Crystal record: Ti2RhPtPb2 (P-6m2)

This crystal was derived from Ti2RhPtGa2 (P-6m2) by replacing Ga by Al, then replacing Al by Pb.

Method
Our DFT code relaxed the cell in PBEsol, with our DFT code's soft PAW datasets, plane waves to 420 eV, Gaussian smearing of 0.1 eV. A copy was also relaxed with the hybrid HSE06 (our DFT code), the machine-learned potential PET-OMat-S and r2SCAN (our DFT code).

Computing times, on virtual CPUs of a shared AMD EPYC server
Method | k-points | One run
PBEsol (our DFT code) | 10×10×7 | 45 s on 1 CPU
r2SCAN (our DFT code) | 10×10×7 | 35 s on 1 CPU
OFR2 (VASP) | 10×10×7 | not given
HSE06 (our DFT code) | 8×8×6 | 2.4 min on 6 CPUs
PET-OMat-S | n/a | under 1 s on 1 CPU
One run is the wall time to compute the 6-atom cell from scratch, at fixed geometry with those k-points, plus any analysis of its bands, orbitals and charges, which differs between methods.

PBEsol: This metal's shear constants change too much with the k-mesh or smearing to give. HSE06 tends to make a metal's bands too wide and its moments too large, so a GGA is often nearer to measurement. The density of states is a broadened average over interpolated bands, and can be 20% or more from the value at the Fermi level itself.

Structure
The crystal is hexagonal, P-6m2 (No. 187), with a = 4.636 Å, c = 5.718 Å. Its sites are Ti 2g (0, 0, 0.241); Pb 1d (1/3, 2/3, 1/2), 1e (2/3, 1/3, 0); Rh 1c (1/3, 2/3, 0); Pt 1f (2/3, 1/3, 1/2).

Properties
Formation energy (eV/atom): PBEsol gives −0.278, HSE06 gives −0.403, PET-OMat-S gives −0.234, r2SCAN gives −0.318
Volume per atom (Å³): PBEsol gives 17.74, HSE06 gives 17.99, PET-OMat-S gives 18.56, r2SCAN gives 18.11
Bulk modulus (GPa): PBEsol gives 150, HSE06 gives 142, PET-OMat-S gives 120, r2SCAN gives 145
Density of states at E_F (states/eV per atom): PBEsol gives 0.76, HSE06 gives 0.33, r2SCAN gives 0.69
Highest phonon at Γ (cm⁻¹): PBEsol gives 216, HSE06 gives 253, PET-OMat-S gives 195, r2SCAN gives 195

It has no band gap in PBEsol, and the states at the Fermi level are mainly Ti d. It has none in HSE06 either.

Stability
At 0 K, PBEsol finds no imaginary vibration at the zone centre.